Mn2Ni4HgSi (R-3m)

The starting structure is that of Ni2MnGa (I4/mmm), with Ga replaced by equal parts of Hg and Si in one ordered arrangement.

Structure relaxed by PBEsol in the program Quantum ESPRESSO. Also run on that structure: MS2 (VASP). Relaxed separately: the machine-learned potential SevenNet-l3i5.

Computing times, on virtual CPUs of a shared server
Method | k-points | One run
PBEsol (Quantum ESPRESSO) | 10×10×10 | 6.3 min on 16 CPUs
MS2 (VASP) | 10×10×10 | not given
SevenNet-l3i5 | n/a | under 1 s on 1 CPU
One run is the wall time to compute the 8-atom cell from scratch, at fixed geometry with those k-points, plus any analysis of its bands, orbitals and charges, which differs between methods.

The density of states is a broadened average over interpolated bands, and can be 20% or more from the value at the Fermi level itself. The formation energy's elemental references include antiferromagnetic fcc Mn. The spins were started parallel, and another order may lie lower.

The crystal is trigonal (R-3m). Its primitive cell in POSCAR format:
Mn2Ni4HgSi
1.0
3.5115 -2.0324 0.2463
3.5115 2.0324 0.2463
-2.8168 0 6.6199
Si Mn Ni Hg
1 2 4 1
Direct
0 0 0
0.2495 0.2495 0.7486
0.7505 0.7505 0.2514
0.8894 0.8894 0.6681
0.6319 0.6319 0.8956
0.3681 0.3681 0.1044
0.1106 0.1106 0.3319
0.5 0.5 0.5

At 0 K, SevenNet-l3i5 finds it unstable, with imaginary vibration in a supercell of 32 atoms (down to 35i cm⁻¹).

Property | Method and value
Formation energy (eV/atom) | PBEsol gives −0.164, SevenNet-l3i5 gives −0.159
Spin moment per atom (μB) | PBEsol gives 0.99, MS2 gives 1.09
Volume per atom (Å³) | PBEsol gives 12.16, SevenNet-l3i5 gives 12.72
Bulk modulus (GPa) | SevenNet-l3i5 gives 70
Density of states at E_F (states/eV per atom) | PBEsol gives 0.62, MS2 gives 0.62

It has no band gap in PBEsol, and the states at the Fermi level are mainly Ni d and Mn d.